Relaxed structures: NaBi

In NaBi, every Bi atom was replaced by Sn or Pb. Each began in the structure of NaBi, and the atoms and the lattice relaxed within its symmetry.

NaBi (P4/mmm), relaxed in PBEsol (VASP):
{"group": "P4/mmm", "cell": {"a": 3.387, "c": 4.847}, "sites": [["Bi", "1a", 0, 0, 0], ["Na", "1d", 0.5, 0.5, 0.5]]}

NaBi (P4/mmm), relaxed in LDA (GPAW):
{"group": "P4/mmm", "cell": {"a": 3.348, "c": 4.751}, "sites": [["Bi", "1a", 0, 0, 0], ["Na", "1d", 0.5, 0.5, 0.5]]}

NaBi (P4/mmm), relaxed in rev-vdW-DF2 (CP2K):
{"group": "P4/mmm", "cell": {"a": 3.464, "c": 4.877}, "sites": [["Bi", "1a", 0, 0, 0], ["Na", "1d", 0.5, 0.5, 0.5]]}

NaSn (P4/mmm), relaxed in PBEsol (VASP):
{"group": "P4/mmm", "cell": {"a": 3.185, "c": 4.978}, "sites": [["Na", "1d", 0.5, 0.5, 0.5], ["Sn", "1a", 0, 0, 0]]}

NaSn (P4/mmm), relaxed in LDA (GPAW):
{"group": "P4/mmm", "cell": {"a": 3.139, "c": 4.876}, "sites": [["Na", "1d", 0.5, 0.5, 0.5], ["Sn", "1a", 0, 0, 0]]}

NaSn (P4/mmm), relaxed in r2SCAN (VASP):
{"group": "P4/mmm", "cell": {"a": 3.182, "c": 5.014}, "sites": [["Na", "1d", 0.5, 0.5, 0.5], ["Sn", "1a", 0, 0, 0]]}

NaSn (P4/mmm), relaxed in rev-vdW-DF2 (CP2K):
{"group": "P4/mmm", "cell": {"a": 3.32, "c": 4.9}, "sites": [["Na", "1d", 0.5, 0.5, 0.5], ["Sn", "1a", 0, 0, 0]]}

NaPb (P4/mmm), relaxed in PBEsol (VASP):
{"group": "P4/mmm", "cell": {"a": 3.374, "c": 4.833}, "sites": [["Na", "1d", 0.5, 0.5, 0.5], ["Pb", "1a", 0, 0, 0]]}

NaPb (P4/mmm), relaxed in LDA (GPAW):
{"group": "P4/mmm", "cell": {"a": 3.321, "c": 4.718}, "sites": [["Na", "1d", 0.5, 0.5, 0.5], ["Pb", "1a", 0, 0, 0]]}

NaPb (P4/mmm), relaxed in r2SCAN (VASP):
{"group": "P4/mmm", "cell": {"a": 3.383, "c": 4.868}, "sites": [["Na", "1d", 0.5, 0.5, 0.5], ["Pb", "1a", 0, 0, 0]]}

NaPb (P4/mmm), relaxed in rev-vdW-DF2 (CP2K):
{"group": "P4/mmm", "cell": {"a": 3.516, "c": 4.748}, "sites": [["Na", "1d", 0.5, 0.5, 0.5], ["Pb", "1a", 0, 0, 0]]}

NaSn (P4/mmm), held on the lattice of NaBi, relaxed in PBEsol (VASP):
{"group": "P4/mmm", "cell": {"a": 3.387, "c": 4.847}, "sites": [["Na", "1d", 0.5, 0.5, 0.5], ["Sn", "1a", 0, 0, 0]]}

NaSn (P4/mmm), held on the lattice of NaBi, relaxed in LDA (GPAW):
{"group": "P4/mmm", "cell": {"a": 3.348, "c": 4.75}, "sites": [["Na", "1d", 0.5, 0.5, 0.5], ["Sn", "1a", 0, 0, 0]]}

NaSn (P4/mmm), held on the lattice of NaBi, relaxed in r2SCAN (VASP):
{"group": "P4/mmm", "cell": {"a": 3.409, "c": 4.856}, "sites": [["Na", "1d", 0.5, 0.5, 0.5], ["Sn", "1a", 0, 0, 0]]}

NaSn (P4/mmm), held on the lattice of NaBi, relaxed in rev-vdW-DF2 (CP2K):
{"group": "P4/mmm", "cell": {"a": 3.464, "c": 4.877}, "sites": [["Na", "1d", 0.5, 0.5, 0.5], ["Sn", "1a", 0, 0, 0]]}
